Relaxed structures: Ru3Rh2Co7

The amount of Pt in Ru3Rh2Co7 was varied, by putting it in place of one Rh atom (site 2 of 2) in cells of 48 and 24 atoms. In each cell the atoms and the lattice relaxed.

Ru3Rh2Co7 (P3m1), spin-polarized, relaxed in HSE06 (doubtful):
{"group": "P3m1", "cell": {"a": 2.686, "c": 24.885}, "sites": [["Co", "1b", "1/3", "2/3", 0.5404], ["Co", "1b", "1/3", "2/3", 0.8778], ["Co", "1c", "2/3", "1/3", 0.1255], ["Co", "1c", "2/3", "1/3", 0.2925], ["Co", "1c", "2/3", "1/3", 0.4629], ["Co", "1c", "2/3", "1/3", 0.6198], ["Co", "1c", "2/3", "1/3", 0.955], ["Rh", "1b", "1/3", "2/3", 0.04], ["Rh", "1b", "1/3", "2/3", 0.3779], ["Ru", "1b", "1/3", "2/3", 0.2091], ["Ru", "1b", "1/3", "2/3", 0.7093], ["Ru", "1c", "2/3", "1/3", 0.7899]]}

Pt substituting for Rh (site 2 of 2) in Ru3Rh2Co7 (P3m1), 12.5% Pt, spin-polarized, relaxed in PBEsol:
{"group": "P3m1", "cell": {"a": 5.207, "c": 24.263}, "sites": [["Co", "1a", 0, 0, 0.542], ["Co", "1a", 0, 0, 0.877], ["Co", "1c", "2/3", "1/3", 0.1263], ["Co", "1c", "2/3", "1/3", 0.2911], ["Co", "1c", "2/3", "1/3", 0.4637], ["Co", "1c", "2/3", "1/3", 0.6213], ["Co", "1c", "2/3", "1/3", 0.9549], ["Co", "3d", 0.0001, 0.5, 0.877], ["Co", "3d", 0.1666, 0.3333, 0.1263], ["Co", "3d", 0.1666, 0.3333, 0.9549], ["Co", "3d", 0.1667, 0.3334, 0.6212], ["Co", "3d", 0.1679, 0.3357, 0.464], ["Co", "3d", 0.1681, 0.3361, 0.2908], ["Co", "3d", 0.5, 0.0001, 0.542], ["Pt", "1a", 0, 0, 0.3774], ["Rh", "1a", 0, 0, 0.0407], ["Rh", "3d", 0.5, 0, 0.0407], ["Rh", "3d", 0.5001, 0.0002, 0.3772], ["Ru", "1a", 0, 0, 0.2086], ["Ru", "1a", 0, 0, 0.7051], ["Ru", "1c", "2/3", "1/3", 0.7924], ["Ru", "3d", 0, 0.5, 0.7051], ["Ru", "3d", 0.1667, 0.3333, 0.7923], ["Ru", "3d", 0.5001, 0.0003, 0.2085]]}

Pt substituting for Rh (site 2 of 2) in Ru3Rh2Co7 (P3m1), 12.5% Pt, spin-polarized, relaxed in r2SCAN (doubtful):
{"group": "P3m1", "cell": {"a": 5.242, "c": 24.674}, "sites": [["Co", "1a", 0, 0, 0.5424], ["Co", "1a", 0, 0, 0.877], ["Co", "1c", "2/3", "1/3", 0.1241], ["Co", "1c", "2/3", "1/3", 0.2932], ["Co", "1c", "2/3", "1/3", 0.4645], ["Co", "1c", "2/3", "1/3", 0.621], ["Co", "1c", "2/3", "1/3", 0.9539], ["Co", "3d", 0.0002, 0.5001, 0.877], ["Co", "3d", 0.1667, 0.3333, 0.954], ["Co", "3d", 0.1669, 0.3338, 0.1242], ["Co", "3d", 0.1669, 0.3339, 0.6208], ["Co", "3d", 0.1676, 0.3352, 0.2931], ["Co", "3d", 0.1678, 0.3356, 0.4649], ["Co", "3d", 0.5007, 0.0013, 0.5422], ["Pt", "1a", 0, 0, 0.379], ["Rh", "1a", 0, 0, 0.0395], ["Rh", "3d", 0.0001, 0.5, 0.3787], ["Rh", "3d", 0.5, 0, 0.0396], ["Ru", "1a", 0, 0, 0.2085], ["Ru", "1a", 0, 0, 0.7054], ["Ru", "1c", "2/3", "1/3", 0.7912], ["Ru", "3d", 0.0001, 0.5, 0.7055], ["Ru", "3d", 0.0002, 0.5001, 0.209], ["Ru", "3d", 0.1666, 0.3332, 0.7911]]}

Pt substituting for Rh (site 2 of 2) in Ru3Rh2Co7 (P3m1), 25% Pt, spin-polarized, relaxed in PBEsol:
24
Lattice="2.6062 0 0 -1.3031 2.257 0 0 0 48.5891" pbc="T T T"
Rh 0 1.505 0.928
Co 1.303 0.752 3.005
Ru 0 1.505 5
Co 1.303 0.752 7.003
Pt 0 1.505 9.177
Co 1.303 0.752 11.347
Co 0 1.505 13.229
Co 1.303 0.752 15.152
Ru 0 1.505 17.189
Ru 1.303 0.752 19.301
Co 0 1.505 21.352
Co 1.303 0.752 23.244
Rh 0 1.505 25.321
Co 1.303 0.752 27.394
Ru 0 1.505 29.389
Co 1.303 0.752 31.385
Rh 0 1.505 33.457
Co 1.303 0.752 35.536
Co 0 1.505 37.433
Co 1.303 0.752 39.35
Ru 0 1.505 41.386
Ru 1.303 0.752 43.5
Co 0 1.505 45.551
Co 1.303 0.752 47.441

Pt substituting for Rh (site 2 of 2) in Ru3Rh2Co7 (P3m1), 25% Pt, spin-polarized, relaxed in r2SCAN (doubtful):
24
Lattice="2.624 0 0 -1.312 2.2725 0 0 0 49.41" pbc="T T T"
Rh 0 1.515 0.919
Co 1.312 0.757 3.014
Ru 0 1.515 5.098
Co 1.312 0.757 7.161
Pt 0 1.515 9.359
Co 1.312 0.757 11.554
Co 0 1.515 13.45
Co 1.312 0.757 15.397
Ru 0 1.515 17.482
Ru 1.312 0.757 19.591
Co 0 1.515 21.714
Co 1.312 0.757 23.607
Rh 0 1.515 25.721
Co 1.312 0.757 27.809
Ru 0 1.515 29.889
Co 1.312 0.757 31.974
Rh 0 1.515 34.062
Co 1.312 0.757 36.169
Co 0 1.515 38.078
Co 1.312 0.757 40.011
Ru 0 1.515 42.101
Ru 1.312 0.757 44.21
Co 0 1.515 46.327
Co 1.312 0.757 48.224
